Relaxed structures: ZrMnGa5

In ZrMnGa5, one Ga atom in 20 (12-fold site) was replaced by Al or Pb. All runs used one cell of 28 atoms, in which the atoms and the lattice relaxed.

ZrMnGa5 (P4/mmm), spin-polarized, relaxed in PBEsol:
{"group": "P4/mmm", "cell": {"a": 4.073, "c": 6.736}, "sites": [["Ga", "1c", 0.5, 0.5, 0], ["Ga", "4i", 0, 0.5, 0.3047], ["Mn", "1b", 0, 0, 0.5], ["Zr", "1a", 0, 0, 0]]}

Al substituting for Ga (12-fold site) in ZrMnGa5 (P4/mmm), 1 in 20, spin-polarized, relaxed in PBEsol:
{"group": "I4/mmm", "cell": {"a": 8.157, "c": 13.454}, "sites": [["Al", "2b", 0, 0, 0.5], ["Ga", "2a", 0, 0, 0], ["Ga", "4c", 0, 0.5, 0], ["Ga", "16n", 0, 0.2485, 0.3487], ["Ga", "16n", 0, 0.2507, 0.1527], ["Mn", "8f", 0.25, 0.25, 0.25], ["Zr", "8h", 0.2485, 0.2485, 0]]}

Al substituting for Ga (12-fold site) in ZrMnGa5 (P4/mmm), 1 in 20, spin-polarized, relaxed in r2SCAN (doubtful):
{"group": "I4/mmm", "cell": {"a": 8.173, "c": 13.909}, "sites": [["Al", "2b", 0, 0, 0.5], ["Ga", "2a", 0, 0, 0], ["Ga", "4c", 0, 0.5, 0], ["Ga", "16n", 0, 0.2473, 0.3531], ["Ga", "16n", 0, 0.2511, 0.1486], ["Mn", "8f", 0.25, 0.25, 0.25], ["Zr", "8h", 0.248, 0.248, 0]]}

Pb substituting for Ga (12-fold site) in ZrMnGa5 (P4/mmm), 1 in 20, spin-polarized, relaxed in PBEsol:
{"group": "I4/mmm", "cell": {"a": 8.26, "c": 13.43}, "sites": [["Ga", "2a", 0, 0, 0], ["Ga", "4c", 0, 0.5, 0], ["Ga", "16n", 0, 0.2466, 0.1533], ["Ga", "16n", 0, 0.2641, 0.3448], ["Mn", "8f", 0.25, 0.25, 0.25], ["Pb", "2b", 0, 0, 0.5], ["Zr", "8h", 0.2425, 0.2425, 0]]}

Pb substituting for Ga (12-fold site) in ZrMnGa5 (P4/mmm), 1 in 20, spin-polarized, relaxed in r2SCAN (doubtful):
{"group": "I4/mmm", "cell": {"a": 8.322, "c": 13.847}, "sites": [["Ga", "2b", 0, 0, 0.5], ["Ga", "4c", 0, 0.5, 0], ["Ga", "16n", 0, 0.2479, 0.3507], ["Ga", "16n", 0, 0.2669, 0.1503], ["Mn", "8f", 0.25, 0.25, 0.25], ["Pb", "2a", 0, 0, 0], ["Zr", "8h", 0.2417, 0.2417, 0.5]]}
